Computed properties of InB3N3P (Pmm2)

InB3N3P was modelled from AlB3N3P (Pmm2; itself made from BN by substitution) by replacing Al by In.

VASP relaxed the cell in PBE+D3(BJ), with PBE PAW potentials (B, N, P, In_d), a 520 eV cutoff, Gaussian smearing of 0.02 eV. That geometry also served for the hybrid HSE06@PBE (GPAW). A copy was also relaxed with the machine-learned potential PET-OMat-S+D3(BJ).

Computing times, on virtual CPUs of a shared server
Method | k-points | One run
PBE+D3(BJ) (VASP) | 8×4×5 | not given
r2SCAN+D3(BJ) (VASP) | 8×4×5 | not given
HSE06@PBE (GPAW) | 5×2×3 | 92 s on 2 CPUs
PET-OMat-S+D3(BJ) | n/a | under 1 s on 1 CPU
One run is the wall time to compute the 8-atom cell from scratch, at fixed geometry with those k-points, plus any analysis of its bands, orbitals and charges, which differs between methods.

A machine-learned potential finds that this structure, once disturbed, distorts and gains at least 329 meV per atom. The HSE06@PBE k-mesh misses a band edge, which was reached by a step of 0.27 eV along the PBE+D3(BJ) bands. The formation energy's elemental references include orthorhombic P.

Orthorhombic, Pmm2 (No. 25), with a = 2.857 Å, b = 6.710 Å, c = 5.292 Å
B 1c (1/2, 0, 0.974), 1b (0, 1/2, 0.146), 1a (0, 0, 0.556)
N 1d (1/2, 1/2, 0.262), 1c (1/2, 0, 0.688), 1b (0, 1/2, 0.887)
In 1d (1/2, 1/2, 0.635)
P 1a (0, 0, 0.186)

In has 3 N at 1.95 to 1.97 Å.

Property | Method and value
Band gap (eV) | PBE+D3(BJ) gives 0.17, HSE06@PBE gives 1.43
Formation energy (eV/atom) | PBE+D3(BJ) gives −0.039, PET-OMat-S+D3(BJ) gives −0.071
Volume per atom (Å³) | PBE+D3(BJ) gives 12.68, PET-OMat-S+D3(BJ) gives 12.60

The tight-binding model GFN1-xTB disagrees on the volume per atom, giving 14.79 Å³.

At 0 K, PET-OMat-S+D3(BJ) finds it unstable, with imaginary vibration at the zone centre (down to 109i cm⁻¹).